Relaxed structures: Mg6CoSn2

In Mg6CoSn2, one Mg atom in 18 (13-fold site) was replaced by Al, Cu or Au. All runs used one cell of 27 atoms, in which the atoms and the lattice relaxed.

Mg6CoSn2 (P-62m), relaxed in r2SCAN:
{"group": "P-62m", "cell": {"a": 8.087, "c": 3.271}, "sites": [["Co", "1a", 0, 0, 0], ["Mg", "3f", 0, 0.3523, 0], ["Mg", "3g", 0, 0.7535, 0.5], ["Sn", "2d", "1/3", "2/3", 0.5]]}

Mg6CoSn2 (P-62m), relaxed in r2SCAN+rVV10:
{"group": "P-62m", "cell": {"a": 8.065, "c": 3.258}, "sites": [["Co", "1a", 0, 0, 0], ["Mg", "3f", 0, 0.6473, 0], ["Mg", "3g", 0, 0.2473, 0.5], ["Sn", "2d", "1/3", "2/3", 0.5]]}

Al substituting for Mg (13-fold site) in Mg6CoSn2 (P-62m), 1 in 18, relaxed in r2SCAN:
{"group": "Amm2", "cell": {"a": 9.991, "b": 13.812, "c": 8.001}, "sites": [["Al", "2a", 0, 0, 0.322], ["Co", "2a", 0, 0, 0.0164], ["Co", "4c", 0.338, 0, 0.0016], ["Mg", "2b", 0.5, 0, 0.751], ["Mg", "4c", 0.1666, 0, 0.7623], ["Mg", "4c", 0.3342, 0, 0.3544], ["Mg", "4d", 0, 0.1777, 0.8261], ["Mg", "4e", 0.5, 0.1259, 0.1253], ["Mg", "8f", 0.1714, 0.1248, 0.1233], ["Mg", "8f", 0.3342, 0.1786, 0.8209], ["Sn", "4e", 0.5, 0.1668, 0.5012], ["Sn", "8f", 0.1613, 0.162, 0.498]]}

Al substituting for Mg (13-fold site) in Mg6CoSn2 (P-62m), 1 in 18, relaxed in PBEsol:
{"group": "Amm2", "cell": {"a": 9.984, "b": 13.755, "c": 7.967}, "sites": [["Al", "2a", 0, 0, 0.3254], ["Co", "2a", 0, 0, 0.0169], ["Co", "4c", 0.3382, 0, 0.0013], ["Mg", "2b", 0.5, 0, 0.7491], ["Mg", "4c", 0.1658, 0, 0.7612], ["Mg", "4c", 0.3344, 0, 0.3545], ["Mg", "4d", 0, 0.179, 0.8253], ["Mg", "4e", 0.5, 0.1265, 0.1256], ["Mg", "8f", 0.171, 0.1254, 0.1237], ["Mg", "8f", 0.3341, 0.1786, 0.8208], ["Sn", "4e", 0.5, 0.1669, 0.5007], ["Sn", "8f", 0.162, 0.1617, 0.4983]]}

Al substituting for Mg (13-fold site) in Mg6CoSn2 (P-62m), 1 in 18, relaxed in r2SCAN+rVV10:
{"group": "Amm2", "cell": {"a": 9.945, "b": 13.777, "c": 7.981}, "sites": [["Al", "2a", 0, 0, 0.3228], ["Co", "2a", 0, 0, 0.0163], ["Co", "4c", 0.3387, 0, 0.0016], ["Mg", "2b", 0.5, 0, 0.7497], ["Mg", "4c", 0.1667, 0, 0.7618], ["Mg", "4c", 0.3342, 0, 0.3547], ["Mg", "4d", 0, 0.1779, 0.8259], ["Mg", "4e", 0.5, 0.1266, 0.126], ["Mg", "8f", 0.1714, 0.1251, 0.1234], ["Mg", "8f", 0.3342, 0.1788, 0.8207], ["Sn", "4e", 0.5, 0.1667, 0.5012], ["Sn", "8f", 0.1614, 0.162, 0.4981]]}

Cu substituting for Mg (13-fold site) in Mg6CoSn2 (P-62m), 1 in 18, relaxed in r2SCAN:
{"group": "Amm2", "cell": {"a": 9.697, "b": 13.887, "c": 8.121}, "sites": [["Co", "2a", 0, 0, 0.9921], ["Co", "4c", 0.3333, 0, 0.9974], ["Cu", "2a", 0, 0, 0.319], ["Mg", "2b", 0.5, 0, 0.7519], ["Mg", "4c", 0.167, 0, 0.7491], ["Mg", "4c", 0.3287, 0, 0.3563], ["Mg", "4d", 0, 0.1747, 0.8253], ["Mg", "4e", 0.5, 0.1225, 0.1269], ["Mg", "8f", 0.163, 0.1194, 0.13], ["Mg", "8f", 0.3313, 0.177, 0.8266], ["Sn", "4e", 0.5, 0.1667, 0.5034], ["Sn", "8f", 0.161, 0.1636, 0.4984]]}

Cu substituting for Mg (13-fold site) in Mg6CoSn2 (P-62m), 1 in 18, relaxed in PBEsol:
{"group": "Amm2", "cell": {"a": 9.66, "b": 13.828, "c": 8.094}, "sites": [["Co", "2a", 0, 0, 0.9929], ["Co", "4c", 0.3319, 0, 0.9978], ["Cu", "2a", 0, 0, 0.324], ["Mg", "2b", 0.5, 0, 0.7518], ["Mg", "4c", 0.1664, 0, 0.7476], ["Mg", "4c", 0.3287, 0, 0.355], ["Mg", "4d", 0, 0.1755, 0.8252], ["Mg", "4e", 0.5, 0.1233, 0.1264], ["Mg", "8f", 0.1622, 0.1208, 0.1308], ["Mg", "8f", 0.3309, 0.1775, 0.8263], ["Sn", "4e", 0.5, 0.1662, 0.5033], ["Sn", "8f", 0.1607, 0.1627, 0.498]]}

Cu substituting for Mg (13-fold site) in Mg6CoSn2 (P-62m), 1 in 18, relaxed in r2SCAN+rVV10:
{"group": "Amm2", "cell": {"a": 9.657, "b": 13.844, "c": 8.096}, "sites": [["Co", "2a", 0, 0, 0.9924], ["Co", "4c", 0.333, 0, 0.9975], ["Cu", "2a", 0, 0, 0.321], ["Mg", "2b", 0.5, 0, 0.7515], ["Mg", "4c", 0.1668, 0, 0.7483], ["Mg", "4c", 0.3286, 0, 0.3562], ["Mg", "4d", 0, 0.175, 0.8252], ["Mg", "4e", 0.5, 0.1229, 0.1269], ["Mg", "8f", 0.1629, 0.12, 0.1304], ["Mg", "8f", 0.3312, 0.1772, 0.8263], ["Sn", "4e", 0.5, 0.1665, 0.5032], ["Sn", "8f", 0.161, 0.1635, 0.4984]]}

Au substituting for Mg (13-fold site) in Mg6CoSn2 (P-62m), 1 in 18, relaxed in r2SCAN:
{"group": "Amm2", "cell": {"a": 9.698, "b": 13.941, "c": 8.162}, "sites": [["Au", "2a", 0, 0, 0.3241], ["Co", "2a", 0, 0, 0.9852], ["Co", "4c", 0.334, 0, 0.9942], ["Mg", "2b", 0.5, 0, 0.7489], ["Mg", "4c", 0.1672, 0, 0.7458], ["Mg", "4c", 0.3281, 0, 0.3591], ["Mg", "4d", 0, 0.1736, 0.8263], ["Mg", "4e", 0.5, 0.1211, 0.1272], ["Mg", "8f", 0.1648, 0.1181, 0.1291], ["Mg", "8f", 0.3323, 0.176, 0.8268], ["Sn", "4e", 0.5, 0.1673, 0.5025], ["Sn", "8f", 0.163, 0.1674, 0.5019]]}

Au substituting for Mg (13-fold site) in Mg6CoSn2 (P-62m), 1 in 18, relaxed in PBEsol:
{"group": "Amm2", "cell": {"a": 9.657, "b": 13.888, "c": 8.129}, "sites": [["Au", "2a", 0, 0, 0.3314], ["Co", "2a", 0, 0, 0.9867], ["Co", "4c", 0.3326, 0, 0.9945], ["Mg", "2b", 0.5, 0, 0.7486], ["Mg", "4c", 0.1663, 0, 0.744], ["Mg", "4c", 0.3281, 0, 0.3575], ["Mg", "4d", 0, 0.1744, 0.826], ["Mg", "4e", 0.5, 0.122, 0.1267], ["Mg", "8f", 0.1637, 0.1193, 0.1303], ["Mg", "8f", 0.3319, 0.1763, 0.8264], ["Sn", "4e", 0.5, 0.1668, 0.5021], ["Sn", "8f", 0.1628, 0.1666, 0.5013]]}

Au substituting for Mg (13-fold site) in Mg6CoSn2 (P-62m), 1 in 18, relaxed in r2SCAN+rVV10:
{"group": "Amm2", "cell": {"a": 9.658, "b": 13.897, "c": 8.136}, "sites": [["Au", "2a", 0, 0, 0.3261], ["Co", "2a", 0, 0, 0.9856], ["Co", "4c", 0.3336, 0, 0.9942], ["Mg", "2b", 0.5, 0, 0.7483], ["Mg", "4c", 0.167, 0, 0.7449], ["Mg", "4c", 0.328, 0, 0.3591], ["Mg", "4d", 0, 0.1738, 0.8262], ["Mg", "4e", 0.5, 0.1215, 0.1273], ["Mg", "8f", 0.1647, 0.1186, 0.1297], ["Mg", "8f", 0.3321, 0.1762, 0.8265], ["Sn", "4e", 0.5, 0.1673, 0.5023], ["Sn", "8f", 0.1629, 0.1674, 0.5018]]}
